Relaxed structures: Cd5Zn3S7Se

In Cd5Zn3S7Se, one S atom in 21 (site 5 of 7) was replaced by P, Cl or I. All runs used one cell of 48 atoms, in which the atoms and the lattice relaxed.

Cd5Zn3S7Se (P3m1), relaxed in r2SCAN+rVV10:
{"group": "P3m1", "cell": {"a": 4.009, "c": 26.682}, "sites": [["Cd", "1a", 0, 0, 0.3748], ["Cd", "1a", 0, 0, 0.6355], ["Cd", "1c", "2/3", "1/3", 0.0023], ["Cd", "1c", "2/3", "1/3", 0.2445], ["Cd", "1c", "2/3", "1/3", 0.5051], ["S", "1a", 0, 0, 0.2089], ["S", "1a", 0, 0, 0.4691], ["S", "1a", 0, 0, 0.7303], ["S", "1c", "2/3", "1/3", 0.0967], ["S", "1c", "2/3", "1/3", 0.3388], ["S", "1c", "2/3", "1/3", 0.5994], ["S", "1c", "2/3", "1/3", 0.8432], ["Se", "1a", 0, 0, 0.9594], ["Zn", "1a", 0, 0, 0.1219], ["Zn", "1a", 0, 0, 0.8681], ["Zn", "1c", "2/3", "1/3", 0.7559]]}

P substituting for S (site 5 of 7) in Cd5Zn3S7Se (P3m1), 1 in 21, spin-polarized, relaxed in r2SCAN:
{"group": "P31m", "cell": {"a": 6.969, "c": 26.822}, "sites": [["Cd", "1a", 0, 0, 0.3628], ["Cd", "1a", 0, 0, 0.6246], ["Cd", "2b", "1/3", "2/3", 0.3636], ["Cd", "2b", "1/3", "2/3", 0.625], ["Cd", "3c", 0, 0.3328, 0.9975], ["Cd", "3c", 0, 0.3333, 0.7551], ["Cd", "3c", 0, 0.3339, 0.4945], ["P", "1a", 0, 0, 0.2692], ["S", "1a", 0, 0, 0.5307], ["S", "1a", 0, 0, 0.7911], ["S", "2b", "1/3", "2/3", 0.269], ["S", "2b", "1/3", "2/3", 0.5311], ["S", "2b", "1/3", "2/3", 0.7911], ["S", "3c", 0, 0.3331, 0.6612], ["S", "3c", 0, 0.3333, 0.9034], ["S", "3c", 0, 0.3339, 0.4008], ["S", "3c", 0, 0.3348, 0.1564], ["Se", "1a", 0, 0, 0.0409], ["Se", "2b", "1/3", "2/3", 0.0406], ["Zn", "1a", 0, 0, 0.1341], ["Zn", "1a", 0, 0, 0.8776], ["Zn", "2b", "1/3", "2/3", 0.1335], ["Zn", "2b", "1/3", "2/3", 0.8776], ["Zn", "3c", 0, 0.3263, 0.2458]]}

P substituting for S (site 5 of 7) in Cd5Zn3S7Se (P3m1), 1 in 21, spin-polarized, relaxed in PBEsol:
{"group": "P31m", "cell": {"a": 6.908, "c": 26.626}, "sites": [["Cd", "1a", 0, 0, 0.3626], ["Cd", "1a", 0, 0, 0.6244], ["Cd", "2b", "1/3", "2/3", 0.3641], ["Cd", "2b", "1/3", "2/3", 0.6249], ["Cd", "3c", 0, 0.3321, 0.997], ["Cd", "3c", 0, 0.3333, 0.7547], ["Cd", "3c", 0, 0.334, 0.4946], ["P", "1a", 0, 0, 0.2697], ["S", "1a", 0, 0, 0.5308], ["S", "1a", 0, 0, 0.7907], ["S", "2b", "1/3", "2/3", 0.2695], ["S", "2b", "1/3", "2/3", 0.5312], ["S", "2b", "1/3", "2/3", 0.7908], ["S", "3c", 0, 0.333, 0.661], ["S", "3c", 0, 0.3332, 0.9032], ["S", "3c", 0, 0.3336, 0.4011], ["S", "3c", 0, 0.3354, 0.1565], ["Se", "1a", 0, 0, 0.0413], ["Se", "2b", "1/3", "2/3", 0.0404], ["Zn", "1a", 0, 0, 0.1349], ["Zn", "1a", 0, 0, 0.8774], ["Zn", "2b", "1/3", "2/3", 0.1334], ["Zn", "2b", "1/3", "2/3", 0.8775], ["Zn", "3c", 0, 0.3271, 0.246]]}

P substituting for S (site 5 of 7) in Cd5Zn3S7Se (P3m1), 1 in 21, spin-polarized, relaxed in r2SCAN+rVV10:
{"group": "P31m", "cell": {"a": 6.931, "c": 26.737}, "sites": [["Cd", "1a", 0, 0, 0.3627], ["Cd", "1a", 0, 0, 0.6244], ["Cd", "2b", "1/3", "2/3", 0.3632], ["Cd", "2b", "1/3", "2/3", 0.6248], ["Cd", "3c", 0, 0.3327, 0.9974], ["Cd", "3c", 0, 0.3333, 0.755], ["Cd", "3c", 0, 0.334, 0.4943], ["P", "1a", 0, 0, 0.2692], ["S", "1a", 0, 0, 0.5307], ["S", "1a", 0, 0, 0.7913], ["S", "2b", "1/3", "2/3", 0.2689], ["S", "2b", "1/3", "2/3", 0.5311], ["S", "2b", "1/3", "2/3", 0.7913], ["S", "3c", 0, 0.333, 0.6613], ["S", "3c", 0, 0.3333, 0.9035], ["S", "3c", 0, 0.3341, 0.4007], ["S", "3c", 0, 0.3349, 0.1565], ["Se", "1a", 0, 0, 0.0413], ["Se", "2b", "1/3", "2/3", 0.0409], ["Zn", "1a", 0, 0, 0.1343], ["Zn", "1a", 0, 0, 0.8777], ["Zn", "2b", "1/3", "2/3", 0.1336], ["Zn", "2b", "1/3", "2/3", 0.8777], ["Zn", "3c", 0, 0.3267, 0.2459]]}

Cl substituting for S (site 5 of 7) in Cd5Zn3S7Se (P3m1), 1 in 21, relaxed in r2SCAN:
{"group": "P31m", "cell": {"a": 7.038, "c": 26.814}, "sites": [["Cd", "1a", 0, 0, 0.3717], ["Cd", "1a", 0, 0, 0.6265], ["Cd", "2b", "1/3", "2/3", 0.3676], ["Cd", "2b", "1/3", "2/3", 0.6269], ["Cd", "3c", 0, 0.3312, 0.9966], ["Cd", "3c", 0, 0.3334, 0.7559], ["Cd", "3c", 0, 0.334, 0.4977], ["Cl", "1a", 0, 0, 0.2696], ["S", "1a", 0, 0, 0.5315], ["S", "1a", 0, 0, 0.7905], ["S", "2b", "1/3", "2/3", 0.271], ["S", "2b", "1/3", "2/3", 0.5319], ["S", "2b", "1/3", "2/3", 0.7906], ["S", "3c", 0, 0.3329, 0.9025], ["S", "3c", 0, 0.333, 0.6614], ["S", "3c", 0, 0.3347, 0.1553], ["S", "3c", 0, 0.3354, 0.4017], ["Se", "1a", 0, 0, 0.0401], ["Se", "2b", "1/3", "2/3", 0.0382], ["Zn", "1a", 0, 0, 0.1311], ["Zn", "1a", 0, 0, 0.8771], ["Zn", "2b", "1/3", "2/3", 0.1286], ["Zn", "2b", "1/3", "2/3", 0.8774], ["Zn", "3c", 0, 0.3718, 0.2406]]}

Cl substituting for S (site 5 of 7) in Cd5Zn3S7Se (P3m1), 1 in 21, relaxed in PBEsol:
{"group": "P31m", "cell": {"a": 6.98, "c": 26.577}, "sites": [["Cd", "1a", 0, 0, 0.3724], ["Cd", "1a", 0, 0, 0.6264], ["Cd", "2b", "1/3", "2/3", 0.3676], ["Cd", "2b", "1/3", "2/3", 0.6268], ["Cd", "3c", 0, 0.3316, 0.9964], ["Cd", "3c", 0, 0.3334, 0.7556], ["Cd", "3c", 0, 0.3341, 0.4977], ["Cl", "1a", 0, 0, 0.27], ["S", "1a", 0, 0, 0.5313], ["S", "1a", 0, 0, 0.7901], ["S", "2b", "1/3", "2/3", 0.2715], ["S", "2b", "1/3", "2/3", 0.5319], ["S", "2b", "1/3", "2/3", 0.7902], ["S", "3c", 0, 0.333, 0.9023], ["S", "3c", 0, 0.333, 0.6611], ["S", "3c", 0, 0.3343, 0.1553], ["S", "3c", 0, 0.3359, 0.4019], ["Se", "1a", 0, 0, 0.0398], ["Se", "2b", "1/3", "2/3", 0.0382], ["Zn", "1a", 0, 0, 0.1312], ["Zn", "1a", 0, 0, 0.8772], ["Zn", "2b", "1/3", "2/3", 0.1291], ["Zn", "2b", "1/3", "2/3", 0.8774], ["Zn", "3c", 0, 0.3685, 0.2412]]}

Cl substituting for S (site 5 of 7) in Cd5Zn3S7Se (P3m1), 1 in 21, relaxed in r2SCAN+rVV10:
{"group": "P31m", "cell": {"a": 6.996, "c": 26.73}, "sites": [["Cd", "1a", 0, 0, 0.3709], ["Cd", "1a", 0, 0, 0.6263], ["Cd", "2b", "1/3", "2/3", 0.3672], ["Cd", "2b", "1/3", "2/3", 0.6267], ["Cd", "3c", 0, 0.3313, 0.9965], ["Cd", "3c", 0, 0.3334, 0.7558], ["Cd", "3c", 0, 0.334, 0.4973], ["Cl", "1a", 0, 0, 0.269], ["S", "1a", 0, 0, 0.5315], ["S", "1a", 0, 0, 0.7907], ["S", "2b", "1/3", "2/3", 0.271], ["S", "2b", "1/3", "2/3", 0.532], ["S", "2b", "1/3", "2/3", 0.7909], ["S", "3c", 0, 0.333, 0.9026], ["S", "3c", 0, 0.333, 0.6615], ["S", "3c", 0, 0.3345, 0.1553], ["S", "3c", 0, 0.3353, 0.4017], ["Se", "1a", 0, 0, 0.0403], ["Se", "2b", "1/3", "2/3", 0.0385], ["Zn", "1a", 0, 0, 0.1311], ["Zn", "1a", 0, 0, 0.8773], ["Zn", "2b", "1/3", "2/3", 0.1289], ["Zn", "2b", "1/3", "2/3", 0.8776], ["Zn", "3c", 0, 0.3693, 0.2409]]}

I substituting for S (site 5 of 7) in Cd5Zn3S7Se (P3m1), 1 in 21, relaxed in r2SCAN:
{"group": "P31m", "cell": {"a": 7.063, "c": 26.943}, "sites": [["Cd", "1a", 0, 0, 0.386], ["Cd", "1a", 0, 0, 0.6262], ["Cd", "2b", "1/3", "2/3", 0.3673], ["Cd", "2b", "1/3", "2/3", 0.6292], ["Cd", "3c", 0, 0.3302, 0.9951], ["Cd", "3c", 0, 0.3329, 0.7563], ["Cd", "3c", 0, 0.3383, 0.5002], ["I", "1a", 0, 0, 0.273], ["S", "1a", 0, 0, 0.5312], ["S", "1a", 0, 0, 0.7904], ["S", "2b", "1/3", "2/3", 0.2698], ["S", "2b", "1/3", "2/3", 0.5345], ["S", "2b", "1/3", "2/3", 0.7903], ["S", "3c", 0, 0.3312, 0.6621], ["S", "3c", 0, 0.3328, 0.9015], ["S", "3c", 0, 0.3381, 0.1528], ["S", "3c", 0, 0.344, 0.4042], ["Se", "1a", 0, 0, 0.0389], ["Se", "2b", "1/3", "2/3", 0.036], ["Zn", "1a", 0, 0, 0.1295], ["Zn", "1a", 0, 0, 0.8765], ["Zn", "2b", "1/3", "2/3", 0.1258], ["Zn", "2b", "1/3", "2/3", 0.8766], ["Zn", "3c", 0, 0.3883, 0.237]]}

I substituting for S (site 5 of 7) in Cd5Zn3S7Se (P3m1), 1 in 21, relaxed in PBEsol:
{"group": "P31m", "cell": {"a": 7.004, "c": 26.697}, "sites": [["Cd", "1a", 0, 0, 0.3849], ["Cd", "1a", 0, 0, 0.6262], ["Cd", "2b", "1/3", "2/3", 0.3675], ["Cd", "2b", "1/3", "2/3", 0.6289], ["Cd", "3c", 0, 0.3303, 0.995], ["Cd", "3c", 0, 0.333, 0.756], ["Cd", "3c", 0, 0.3378, 0.5001], ["I", "1a", 0, 0, 0.2728], ["S", "1a", 0, 0, 0.5312], ["S", "1a", 0, 0, 0.79], ["S", "2b", "1/3", "2/3", 0.2705], ["S", "2b", "1/3", "2/3", 0.5342], ["S", "2b", "1/3", "2/3", 0.7899], ["S", "3c", 0, 0.3314, 0.6618], ["S", "3c", 0, 0.3328, 0.9014], ["S", "3c", 0, 0.3377, 0.1529], ["S", "3c", 0, 0.3436, 0.4042], ["Se", "1a", 0, 0, 0.0388], ["Se", "2b", "1/3", "2/3", 0.0359], ["Zn", "1a", 0, 0, 0.13], ["Zn", "1a", 0, 0, 0.8766], ["Zn", "2b", "1/3", "2/3", 0.1263], ["Zn", "2b", "1/3", "2/3", 0.8768], ["Zn", "3c", 0, 0.3856, 0.2377]]}

I substituting for S (site 5 of 7) in Cd5Zn3S7Se (P3m1), 1 in 21, relaxed in r2SCAN+rVV10:
{"group": "P31m", "cell": {"a": 7.023, "c": 26.855}, "sites": [["Cd", "1a", 0, 0, 0.3862], ["Cd", "1a", 0, 0, 0.6256], ["Cd", "2b", "1/3", "2/3", 0.3668], ["Cd", "2b", "1/3", "2/3", 0.6292], ["Cd", "3c", 0, 0.3301, 0.995], ["Cd", "3c", 0, 0.3328, 0.7561], ["Cd", "3c", 0, 0.339, 0.4998], ["I", "1a", 0, 0, 0.2732], ["S", "1a", 0, 0, 0.5308], ["S", "1a", 0, 0, 0.7906], ["S", "2b", "1/3", "2/3", 0.2698], ["S", "2b", "1/3", "2/3", 0.5347], ["S", "2b", "1/3", "2/3", 0.7904], ["S", "3c", 0, 0.3306, 0.6622], ["S", "3c", 0, 0.3329, 0.9016], ["S", "3c", 0, 0.3376, 0.1528], ["S", "3c", 0, 0.3449, 0.4041], ["Se", "1a", 0, 0, 0.0391], ["Se", "2b", "1/3", "2/3", 0.0362], ["Zn", "1a", 0, 0, 0.1297], ["Zn", "1a", 0, 0, 0.8767], ["Zn", "2b", "1/3", "2/3", 0.126], ["Zn", "2b", "1/3", "2/3", 0.8768], ["Zn", "3c", 0, 0.3868, 0.2371]]}
